Relaxed structures: WSSe

In WSSe, every W atom was replaced by Nb, Mo or Re. Each began in the structure of WSSe, and the atoms and the lattice relaxed within its symmetry.

ReSSe (P-3m1), unstable to distortion according to a learned potential, relaxed in PBE+D3(BJ) (VASP):
{"group": "P-3m1", "cell": {"a": 3.156, "c": 12.463}, "sites": [["Re", "2d", "1/3", "2/3", 0.2629], ["S", "2d", "1/3", "2/3", 0.6169], ["Se", "2d", "1/3", "2/3", 0.884]]}

ReSSe (P-3m1), held on the lattice of WSSe, relaxed in PBE+D3(BJ) (VASP):
{"group": "P-3m1", "cell": {"a": 3.216, "c": 12.47}, "sites": [["Re", "2d", "1/3", "2/3", 0.2604], ["S", "2d", "1/3", "2/3", 0.6221], ["Se", "2d", "1/3", "2/3", 0.8833]]}
